Crystal record: CoAuTl3 (P3m1)

CoAuTl3 was derived from CoAuAl3 (P3m1; itself made from Al3Ni2 by substitution) by replacing Al by Tl.

LDA: plane-wave DFT (VASP), gave the structure
MACE-MPA-0: machine-learned potential, relaxed for itself

Computing times, on virtual CPUs of a shared server
Method | k-points | One run
LDA (VASP) | 10×10×7 | 2.6 min on 1 CPU
MACE-MPA-0 | n/a | under 1 s on 1 CPU
One run is the wall time to compute the 5-atom cell from scratch, at fixed geometry with those k-points, plus any analysis of its bands, orbitals and charges, which differs between methods.

A machine-learned potential finds that this structure, once disturbed, distorts and gains at least 81 meV per atom. The density of states is a broadened average over interpolated bands, and can be 20% or more from the value at the Fermi level itself. The properties listed below are for a state with no moment on Co.

Formation energy (eV/atom): LDA gives 0.251, MACE-MPA-0 gives 0.310
Volume per atom (Å³): LDA gives 20.56, MACE-MPA-0 gives 23.21
Bulk modulus (GPa): MACE-MPA-0 gives 42
Density of states at E_F (states/eV per atom): LDA gives 0.41

It has no band gap in LDA, and the states at the Fermi level are mainly Co d.

At 0 K, MACE-MPA-0 finds it unstable, with imaginary vibration in a supercell of 40 atoms (down to 27i cm⁻¹). In LDA it is unstable against its elements.

The crystal is trigonal, P3m1 (No. 156), with a = 4.626 Å, c = 5.546 Å. Its sites are Tl 1a (0, 0, 0.052), 1b (1/3, 2/3, 0.350), 1c (2/3, 1/3, 0.626); Co 1c (2/3, 1/3, 0.121); Au 1b (1/3, 2/3, 0.851).